Relaxed structures: TaNb2HfC3

One point defect at a time was put into TaNb2HfC3: C vacancy (next to 3 Hf and 3 Ta); Hf vacancy. The perfect cell has 28 atoms. Its lattice was held, and the atoms relaxed.

A neutral C vacancy (next to 3 Hf and 3 Ta) in TaNb2HfC3 (R3m), 28-atom cell, relaxed in PBE:
{"group": "R3m", "cell": {"a": 6.341, "c": 31.067}, "sites": [["C", "3a", 0, 0, 0.5006], ["C", "3a", 0, 0, 0.7489], ["C", "9b", 0.0007, 0.5004, 0.7482], ["C", "9b", 0.1675, 0.335, "5/6"], ["C", "9b", 0.1676, 0.3353, 0.5824], ["Hf", "3a", 0, 0, 0.6249], ["Hf", "9b", 0.0028, 0.5014, 0.6262], ["Nb", "3a", 0, 0, 0.124], ["Nb", "3a", 0, 0, 0.3772], ["Nb", "9b", 0.0014, 0.5007, 0.3778], ["Nb", "9b", 0.1678, 0.3356, 0.4575], ["Ta", "3a", 0, 0, 0.8765], ["Ta", "9b", 0.1726, 0.3451, 0.2074]]}

A neutral Hf vacancy in TaNb2HfC3 (R3m), 28-atom cell, relaxed in PBE:
{"group": "R3m", "cell": {"a": 6.341, "c": 31.067}, "sites": [["C", "3a", 0, 0, 0.2495], ["C", "3a", 0, 0, 0.4998], ["C", "3a", 0, 0, 0.7466], ["C", "9b", 0.0025, 0.5012, 0.7485], ["C", "9b", 0.1667, 0.3334, 0.8333], ["C", "9b", 0.1692, 0.3384, 0.5832], ["Hf", "9b", 0.0013, 0.5006, 0.6244], ["Nb", "3a", 0, 0, 0.1256], ["Nb", "3a", 0, 0, 0.3783], ["Nb", "9b", 0.0012, 0.5006, 0.1237], ["Nb", "9b", 0.1688, 0.3376, 0.7109], ["Ta", "3a", 0, 0, 0.8721], ["Ta", "9b", 0.1695, 0.3389, 0.2103]]}
